InSb3TeSe5 (Cm)

This crystal was derived from Bi2Te3 (R-3m) by replacing 83.3% of the Te by Se in an ordered pattern, then replacing Bi by In, then replacing 75% of the In by Sb in an ordered pattern.

Method
Structure relaxed by r2SCAN+D3(BJ) in our DFT code. Relaxed separately: the hybrid HSE06+D3(BJ) (our DFT code) and rVV10 (our DFT code).

Computing times, on virtual CPUs of a shared AMD EPYC server
Method | k-points | One run
r2SCAN+D3(BJ) (our DFT code) | 8×5×8 | 4.6 min on 2 CPUs
r2SCAN+D3(BJ) (VASP) | 8×5×8 | not given
rVV10 (our DFT code) | 8×5×8 | 3.3 min on 2 CPUs
r2SCAN+rVV10 (our DFT code) | 8×5×8 | 1.7 min on 2 CPUs
HSE06+D3(BJ) (our DFT code) | 8×5×8 | 1.8 min on 16 CPUs
One run is the wall time to compute the 10-atom cell from scratch, at fixed geometry with those k-points, plus any analysis of its bands, orbitals and charges, which differs between methods.

Spin-orbit coupling is left out of the properties listed below, though the crystal holds Sb and Te. HSE06+D3(BJ) (our DFT code): In tests on layered crystals, this functional made a layer's own lattice about 1% too small, and put the layers about 3% too close.

Structure
{"space_group": "Cm (No. 8)", "abc_angstrom": [19.595, 4.046, 7.097], "angles": [90, 96.66, 90], "sites": [["Se", "2a", 0.9995, 0, 0.0155], ["Se", "2a", 0.4981, 0, 0.4791], ["Te", "2a", 0.3216, 0, 0.1151], ["Se", "2a", 0.8305, 0, 0.607], ["Se", "2a", 0.6747, 0, 0.8769], ["Se", "2a", 0.1726, 0, 0.3986], ["Sb", "2a", 0.1008, 0, 0.6969], ["Sb", "2a", 0.5899, 0, 0.2016], ["In", "2a", 0.9107, 0, 0.3074], ["Sb", "2a", 0.4017, 0, 0.8019]]}

In has 4 Se at 2.79 to 2.86 and 2 Te at 2.91 Å.

Properties
Band gap (eV): r2SCAN+D3(BJ) gives 0.54, HSE06+D3(BJ) gives 0.62, rVV10 gives 0.15
Volume per atom (Å³): r2SCAN+D3(BJ) gives 27.94, HSE06+D3(BJ) gives 26.18, rVV10 gives 28.95
Harmonic-mean electron mass (m_e): r2SCAN+D3(BJ) gives 0.218, HSE06+D3(BJ) gives 0.223

In r2SCAN+D3(BJ) the gap is indirect; the valence edge is mainly Se p.